Relaxed structures: Na2LiTaS4

In Na2LiTaS4, every Ta atom was replaced by Nb or Sb. Each began in the structure of Na2LiTaS4, and the atoms and the lattice relaxed within its symmetry.

Na2LiTaS4 (P-42m), relaxed in optB86b-vdW (VASP):
{"group": "P-42m", "cell": {"a": 6.809, "c": 6.044}, "sites": [["Li", "1b", 0.5, 0.5, 0.5], ["Na", "2e", 0, 0.5, 0], ["S", "4n", 0.3087, 0.3087, 0.7757], ["Ta", "1d", 0.5, 0.5, 0]]}

Na2LiTaS4 (P-42m), relaxed in r2SCAN+rVV10 (VASP):
{"group": "P-42m", "cell": {"a": 6.809, "c": 6.056}, "sites": [["Li", "1b", 0.5, 0.5, 0.5], ["Na", "2e", 0, 0.5, 0], ["S", "4n", 0.3095, 0.3095, 0.7774], ["Ta", "1d", 0.5, 0.5, 0]]}

Na2LiTaS4 (P-42m), relaxed in TM (VASP):
{"group": "P-42m", "cell": {"a": 6.8, "c": 5.971}, "sites": [["Li", "1b", 0.5, 0.5, 0.5], ["Na", "2e", 0, 0.5, 0], ["S", "4n", 0.3092, 0.3092, 0.774], ["Ta", "1d", 0.5, 0.5, 0]]}

Na2LiNbS4 (P-42m), relaxed in PBEsol (our DFT code):
{"group": "P-42m", "cell": {"a": 6.856, "c": 6.047}, "sites": [["Li", "1b", 0.5, 0.5, 0.5], ["Na", "2e", 0, 0.5, 0], ["Nb", "1d", 0.5, 0.5, 0], ["S", "4n", 0.3113, 0.3113, 0.7767]]}

Na2LiNbS4 (P-42m), relaxed in HSE06 (VASP):
{"group": "P-42m", "cell": {"a": 6.902, "c": 6.103}, "sites": [["Li", "1b", 0.5, 0.5, 0.5], ["Na", "2e", 0, 0.5, 0], ["Nb", "1d", 0.5, 0.5, 0], ["S", "4n", 0.313, 0.313, 0.7797]]}

Na2LiSbS4 (P-42m), relaxed in PBEsol (our DFT code):
{"group": "P-42m", "cell": {"a": 6.877, "c": 6.167}, "sites": [["Li", "1b", 0.5, 0.5, 0.5], ["Na", "2e", 0, 0.5, 0], ["S", "4n", 0.3069, 0.3069, 0.7738], ["Sb", "1d", 0.5, 0.5, 0]]}

Na2LiSbS4 (P-42m), relaxed in optB86b-vdW (VASP):
{"group": "P-42m", "cell": {"a": 6.819, "c": 6.142}, "sites": [["Li", "1b", 0.5, 0.5, 0.5], ["Na", "2e", 0, 0.5, 0], ["S", "4n", 0.3032, 0.3032, 0.771], ["Sb", "1d", 0.5, 0.5, 0]]}

Na2LiSbS4 (P-42m), relaxed in r2SCAN+rVV10 (VASP):
{"group": "P-42m", "cell": {"a": 6.806, "c": 6.14}, "sites": [["Li", "1b", 0.5, 0.5, 0.5], ["Na", "2e", 0, 0.5, 0], ["S", "4n", 0.3047, 0.3047, 0.7733], ["Sb", "1d", 0.5, 0.5, 0]]}

Na2LiSbS4 (P-42m), relaxed in TM (VASP):
{"group": "P-42m", "cell": {"a": 6.802, "c": 6.099}, "sites": [["Li", "1b", 0.5, 0.5, 0.5], ["Na", "2e", 0, 0.5, 0], ["S", "4n", 0.3048, 0.3048, 0.7712], ["Sb", "1d", 0.5, 0.5, 0]]}

Na2LiSbS4 (P-42m), relaxed in HSE06 (VASP):
{"group": "P-42m", "cell": {"a": 6.92, "c": 6.212}, "sites": [["Li", "1b", 0.5, 0.5, 0.5], ["Na", "2e", 0, 0.5, 0], ["S", "4n", 0.309, 0.309, 0.7769], ["Sb", "1d", 0.5, 0.5, 0]]}
